Relaxed structures: TaNbN

Biaxial strain was applied to TaNbN in the (001) plane. Positive strain is tensile. Indices refer to the conventional cell of the ordered crystal (Cm). On the hexagonal axes of the simpler crystal in which Nb and Ta aren't told apart, (001) is of the type {0001}. The atoms and the rest of the lattice relaxed, so that the only stress is the imposed one.

TaNbN (Cm), -1.6% biaxial strain in the (001) plane, relaxed in PBEsol (VASP):
{"group": "Cm", "cell": {"a": 5.177, "b": 8.968, "c": 5.004, "beta": 90.0}, "sites": [["N", "2a", 0.4973, 0.5, 0.9999], ["N", "4b", 0.0002, 0.3333, 0.4997], ["Nb", "2a", 0.3341, 0, 0.2459], ["Nb", "4b", 0.1678, 0.1669, 0.7537], ["Ta", "2a", 0.1658, 0.5, 0.7512], ["Ta", "4b", 0.3335, 0.3327, 0.2482]]}

TaNbN (Cm), -1.6% biaxial strain in the (001) plane, relaxed in PBE (SIESTA):
{"group": "Cm", "cell": {"a": 5.232, "b": 9.064, "c": 5.053, "beta": 90.0}, "sites": [["N", "2a", 0.4958, 0.5, 0.0002], ["N", "4b", 0.0007, 0.3333, 0.4993], ["Nb", "2a", 0.3342, 0, 0.2449], ["Nb", "4b", 0.168, 0.167, 0.7545], ["Ta", "2a", 0.1655, 0.5, 0.7512], ["Ta", "4b", 0.3336, 0.3326, 0.248]]}

TaNbN (Cm), -0.8% biaxial strain in the (001) plane, relaxed in PBEsol (VASP):
{"group": "Cm", "cell": {"a": 5.219, "b": 9.041, "c": 4.971, "beta": 90.01}, "sites": [["N", "2a", 0.4972, 0.5, 0], ["N", "4b", 0.0002, 0.3333, 0.4996], ["Nb", "2a", 0.3339, 0, 0.2461], ["Nb", "4b", 0.1677, 0.1668, 0.7535], ["Ta", "2a", 0.166, 0.5, 0.7509], ["Ta", "4b", 0.3335, 0.3328, 0.2484]]}

TaNbN (Cm), -0.8% biaxial strain in the (001) plane, relaxed in PBE (SIESTA):
{"group": "Cm", "cell": {"a": 5.275, "b": 9.138, "c": 5.019, "beta": 90.01}, "sites": [["N", "2a", 0.4957, 0.5, 0.0003], ["N", "4b", 0.0007, 0.3333, 0.4993], ["Nb", "2a", 0.334, 0, 0.2451], ["Nb", "4b", 0.168, 0.1669, 0.7544], ["Ta", "2a", 0.1657, 0.5, 0.751], ["Ta", "4b", 0.3337, 0.3326, 0.2482]]}

TaNbN (Cm), +0.8% biaxial strain in the (001) plane, relaxed in PBEsol (VASP):
{"group": "Cm", "cell": {"a": 5.303, "b": 9.187, "c": 4.899, "beta": 90.01}, "sites": [["N", "2a", 0.497, 0.5, 0.0001], ["N", "4b", 0.0003, 0.3333, 0.4995], ["Nb", "2a", 0.3328, 0, 0.247], ["Nb", "4b", 0.1672, 0.1663, 0.7526], ["Ta", "2a", 0.1671, 0.5, 0.7499], ["Ta", "4b", 0.3341, 0.3333, 0.2494]]}

TaNbN (Cm), +0.8% biaxial strain in the (001) plane, relaxed in PBE (SIESTA):
{"group": "Cm", "cell": {"a": 5.36, "b": 9.285, "c": 4.946, "beta": 90.01}, "sites": [["N", "2a", 0.4956, 0.5, 0.0005], ["N", "4b", 0.0008, 0.3333, 0.4992], ["Nb", "2a", 0.333, 0, 0.2459], ["Nb", "4b", 0.1674, 0.1663, 0.7535], ["Ta", "2a", 0.1668, 0.5, 0.7501], ["Ta", "4b", 0.3341, 0.3331, 0.2491]]}

TaNbN (Cm), +1.6% biaxial strain in the (001) plane, relaxed in PBEsol (VASP):
{"group": "Cm", "cell": {"a": 5.345, "b": 9.26, "c": 4.867, "beta": 90.01}, "sites": [["N", "2a", 0.4968, 0.5, 0.0002], ["N", "4b", 0.0004, 0.3333, 0.4995], ["Nb", "2a", 0.3323, 0, 0.2474], ["Nb", "4b", 0.1669, 0.166, 0.7521], ["Ta", "2a", 0.1676, 0.5, 0.7494], ["Ta", "4b", 0.3343, 0.3335, 0.2499]]}

TaNbN (Cm), +1.6% biaxial strain in the (001) plane, relaxed in PBE (SIESTA):
{"group": "Cm", "cell": {"a": 5.402, "b": 9.359, "c": 4.914, "beta": 90.01}, "sites": [["N", "2a", 0.4954, 0.5, 0.0006], ["N", "4b", 0.0008, 0.3333, 0.4992], ["Nb", "2a", 0.3324, 0, 0.2463], ["Nb", "4b", 0.1672, 0.166, 0.753], ["Ta", "2a", 0.1674, 0.5, 0.7496], ["Ta", "4b", 0.3344, 0.3333, 0.2496]]}

TaNbN (Cm), +1.6% biaxial strain in the (001) plane, other dimensions held, relaxed in PBEsol (VASP):
{"group": "Cm", "cell": {"a": 5.345, "b": 9.26, "c": 4.935, "beta": 90.01}, "sites": [["N", "2a", 0.4967, 0.5, 0.0002], ["N", "4b", 0.0004, 0.3333, 0.4995], ["Nb", "2a", 0.3325, 0, 0.2473], ["Nb", "4b", 0.167, 0.1661, 0.7521], ["Ta", "2a", 0.1675, 0.5, 0.7493], ["Ta", "4b", 0.3342, 0.3335, 0.25]]}

TaNbN (Cm), +1.6% biaxial strain in the (001) plane, other dimensions held, relaxed in PBE (SIESTA):
{"group": "Cm", "cell": {"a": 5.402, "b": 9.359, "c": 4.983, "beta": 90.01}, "sites": [["N", "2a", 0.4952, 0.5, 0.0005], ["N", "4b", 0.0008, 0.3333, 0.4991], ["Nb", "2a", 0.3326, 0, 0.2461], ["Nb", "4b", 0.1673, 0.1661, 0.7532], ["Ta", "2a", 0.1672, 0.5, 0.7494], ["Ta", "4b", 0.3343, 0.3332, 0.2496]]}
